Relaxed structures: GeSb2Se2Te2

Hydrostatic pressure was applied to GeSb2Se2Te2. The atoms and the lattice relaxed at each pressure.

GeSb2Se2Te2 (R-3m), unstable to distortion according to a learned potential, relaxed in r2SCAN (VASP):
{"group": "R-3m", "cell": {"a": 4.155, "c": 37.702}, "sites": [["Ge", "3a", 0, 0, 0], ["Sb", "6c", 0, 0, 0.1415], ["Se", "6c", 0, 0, 0.4325], ["Te", "6c", 0, 0, 0.2896]]}

GeSb2Se2Te2 (R-3m), at 0.5 GPa, relaxed in r2SCAN (VASP):
{"group": "R-3m", "cell": {"a": 4.142, "c": 37.589}, "sites": [["Ge", "3a", 0, 0, 0], ["Sb", "6c", 0, 0, 0.1416], ["Se", "6c", 0, 0, 0.4323], ["Te", "6c", 0, 0, 0.2896]]}

GeSb2Se2Te2 (R-3m), at 0.5 GPa, relaxed in PBEsol (VASP):
{"group": "R-3m", "cell": {"a": 4.103, "c": 37.16}, "sites": [["Ge", "3a", 0, 0, 0], ["Sb", "6c", 0, 0, 0.1407], ["Se", "6c", 0, 0, 0.4308], ["Te", "6c", 0, 0, 0.2892]]}

GeSb2Se2Te2 (R-3m), at 1 GPa, relaxed in r2SCAN (VASP):
{"group": "R-3m", "cell": {"a": 4.13, "c": 37.481}, "sites": [["Ge", "3a", 0, 0, 0], ["Sb", "6c", 0, 0, 0.1417], ["Se", "6c", 0, 0, 0.4321], ["Te", "6c", 0, 0, 0.2896]]}

GeSb2Se2Te2 (R-3m), at 2 GPa, relaxed in r2SCAN (VASP):
{"group": "R-3m", "cell": {"a": 4.107, "c": 37.302}, "sites": [["Ge", "3a", 0, 0, 0], ["Sb", "6c", 0, 0, 0.1418], ["Se", "6c", 0, 0, 0.4317], ["Te", "6c", 0, 0, 0.2896]]}
